Relaxed structures: Zr5CN4

Biaxial strain was applied to Zr5CN4 in the (100) plane. Positive strain is tensile. Indices refer to the conventional cell of the ordered crystal (C2/m). On the cubic axes of the simpler crystal in which C and N aren't told apart, (100) is of the type {211}. The atoms and the rest of the lattice relaxed, so that the only stress is the imposed one.

Zr5CN4 (C2/m), +1% biaxial strain in the (100) plane, relaxed in r2SCAN (VASP):
{"group": "C2/m", "cell": {"a": 10.778, "b": 3.298, "c": 8.07, "beta": 119.79}, "sites": [["C", "2a", 0, 0, 0], ["N", "4i", 0.0994, 0.5, 0.4017], ["N", "4i", 0.1984, 0, 0.7937], ["Zr", "2c", 0, 0, 0.5], ["Zr", "4i", 0.1006, 0.5, 0.9043], ["Zr", "4i", 0.1955, 0, 0.2969]]}

Zr5CN4 (C2/m), +1% biaxial strain in the (100) plane, relaxed in PBEsol (VASP):
{"group": "C2/m", "cell": {"a": 10.689, "b": 3.274, "c": 8.008, "beta": 119.75}, "sites": [["C", "2a", 0, 0, 0], ["N", "4i", 0.0992, 0.5, 0.4008], ["N", "4i", 0.1991, 0, 0.7952], ["Zr", "2c", 0, 0, 0.5], ["Zr", "4i", 0.1007, 0.5, 0.9031], ["Zr", "4i", 0.1968, 0, 0.2984]]}

Zr5CN4 (C2/m), +2% biaxial strain in the (100) plane, relaxed in r2SCAN (VASP):
{"group": "C2/m", "cell": {"a": 10.749, "b": 3.331, "c": 8.15, "beta": 120.11}, "sites": [["C", "2a", 0, 0, 0], ["N", "4i", 0.0993, 0.5, 0.4015], ["N", "4i", 0.1983, 0, 0.7933], ["Zr", "2c", 0, 0, 0.5], ["Zr", "4i", 0.1005, 0.5, 0.9047], ["Zr", "4i", 0.1956, 0, 0.2969]]}

Zr5CN4 (C2/m), +2% biaxial strain in the (100) plane, relaxed in PBEsol (VASP):
{"group": "C2/m", "cell": {"a": 10.652, "b": 3.307, "c": 8.087, "beta": 120.05}, "sites": [["C", "2a", 0, 0, 0], ["N", "4i", 0.0991, 0.5, 0.4006], ["N", "4i", 0.199, 0, 0.7949], ["Zr", "2c", 0, 0, 0.5], ["Zr", "4i", 0.1006, 0.5, 0.9034], ["Zr", "4i", 0.1969, 0, 0.2984]]}

Zr5CN4 (C2/m), +3% biaxial strain in the (100) plane, relaxed in r2SCAN (VASP):
{"group": "C2/m", "cell": {"a": 10.726, "b": 3.363, "c": 8.23, "beta": 120.46}, "sites": [["C", "2a", 0, 0, 0], ["N", "4i", 0.0993, 0.5, 0.4012], ["N", "4i", 0.1983, 0, 0.793], ["Zr", "2c", 0, 0, 0.5], ["Zr", "4i", 0.1005, 0.5, 0.905], ["Zr", "4i", 0.1958, 0, 0.297]]}

Zr5CN4 (C2/m), +3% biaxial strain in the (100) plane, relaxed in PBEsol (VASP):
{"group": "C2/m", "cell": {"a": 10.623, "b": 3.339, "c": 8.167, "beta": 120.36}, "sites": [["C", "2a", 0, 0, 0], ["N", "4i", 0.0991, 0.5, 0.4004], ["N", "4i", 0.1989, 0, 0.7946], ["Zr", "2c", 0, 0, 0.5], ["Zr", "4i", 0.1006, 0.5, 0.9037], ["Zr", "4i", 0.197, 0, 0.2984]]}

Zr5CN4 (C2/m), +3% biaxial strain in the (100) plane, other dimensions held, relaxed in r2SCAN (VASP):
{"group": "C2/m", "cell": {"a": 10.893, "b": 3.363, "c": 8.23, "beta": 120.23}, "sites": [["C", "2a", 0, 0, 0], ["N", "4i", 0.0993, 0.5, 0.4016], ["N", "4i", 0.1983, 0, 0.7929], ["Zr", "2c", 0, 0, 0.5], ["Zr", "4i", 0.1002, 0.5, 0.9052], ["Zr", "4i", 0.1952, 0, 0.2965]]}

Zr5CN4 (C2/m), +3% biaxial strain in the (100) plane, other dimensions held, relaxed in PBEsol (VASP):
{"group": "C2/m", "cell": {"a": 10.809, "b": 3.339, "c": 8.167, "beta": 120.21}, "sites": [["C", "2a", 0, 0, 0], ["N", "4i", 0.0991, 0.5, 0.4007], ["N", "4i", 0.1989, 0, 0.7946], ["Zr", "2c", 0, 0, 0.5], ["Zr", "4i", 0.1004, 0.5, 0.9039], ["Zr", "4i", 0.1966, 0, 0.2981]]}
